Crystal record: Ca3ReH7 (P63/mmc)

The starting structure is that of Mg3ReH7 (P6_3/mmc), with Mg replaced by Ca.

Method
GPAW relaxed the cell in PBEsol, with GPAW's PBE PAW data sets, plane waves to 550 eV, Gaussian smearing of 0.1 eV. That geometry also served for the hybrid HSE06@PBE (GPAW). A copy was also relaxed with the machine-learned potential PET-OMat-S.

Computing times, on virtual CPUs of a shared server
Method | k-points | One run
PBEsol (GPAW) | 7×7×3 | 4 min on 4 CPUs
r2SCAN (GPAW) | 7×7×3 | 9.3 min on 6 CPUs
HSE06@PBE (GPAW) | 4×4×2 | 5.5 min on 4 CPUs
PET-OMat-S | n/a | under 1 s on 1 CPU
One run is the wall time to compute the 22-atom cell from scratch, at fixed geometry with those k-points, plus any analysis of its bands, orbitals and charges, which differs between methods.

Spin-orbit coupling is left out of the properties listed below, though the crystal holds Re.

Structure
The crystal is hexagonal (P63/mmc). Its primitive cell in POSCAR format:
Ca3ReH7
1.0
5.1504 0 0
-2.5752 4.4603 0
0 0 12.0787
H Ca Re
14 6 2
Direct
0.8398 0.6795 0.4122
0.3205 0.1602 0.4122
0.8398 0.1602 0.4122
0.1602 0.3205 0.5878
0.6795 0.8398 0.5878
0.1602 0.8398 0.5878
0.1602 0.3205 0.9122
0.6795 0.8398 0.9122
0.1602 0.8398 0.9122
0.8398 0.6795 0.0878
0.3205 0.1602 0.0878
0.8398 0.1602 0.0878
0.6667 0.3333 0.75
0.3333 0.6667 0.25
0.6667 0.3333 0.9355
0.3333 0.6667 0.0645
0.3333 0.6667 0.4355
0.6667 0.3333 0.5645
0 0 0.75
0 0 0.25
0 0 0
0 0 0.5

Properties
Band gap (eV): PBEsol gives 1.33, HSE06@PBE gives 2.42
Formation energy (eV/atom): PBEsol gives −0.517, PET-OMat-S gives −0.468
Volume per atom (Å³): PBEsol gives 12.61, PET-OMat-S gives 13.07
Harmonic-mean electron mass (m_e): PBEsol gives 0.925

In PBEsol the gap is direct; the valence edge is mainly Re d; the conduction edge is mainly Re d and Ca d.

Stability
At 0 K, PET-OMat-S finds it unstable, with imaginary vibration at the zone centre (down to 105i cm⁻¹).